Relaxed structures: LaTaO2S2

In LaTaO2S2, every S atom was replaced by Se or Te. Each began in the structure of LaTaO2S2, and the atoms and the lattice relaxed within its symmetry.

LaTaO2S2 (R-3m), unstable to distortion according to a learned potential, relaxed in PBEsol (VASP):
{"group": "R-3m", "cell": {"a": 3.72, "c": 25.738}, "sites": [["La", "3b", 0, 0, 0.5], ["O", "6c", 0, 0, 0.3473], ["S", "6c", 0, 0, 0.0982], ["Ta", "3a", 0, 0, 0]]}

LaTaO2Se2 (R-3m), held on the lattice of LaTaO2S2, relaxed in PBEsol (VASP):
{"group": "R-3m", "cell": {"a": 3.72, "c": 25.737}, "sites": [["La", "3b", 0, 0, 0.5], ["O", "6c", 0, 0, 0.3464], ["Se", "6c", 0, 0, 0.0971], ["Ta", "3a", 0, 0, 0]]}
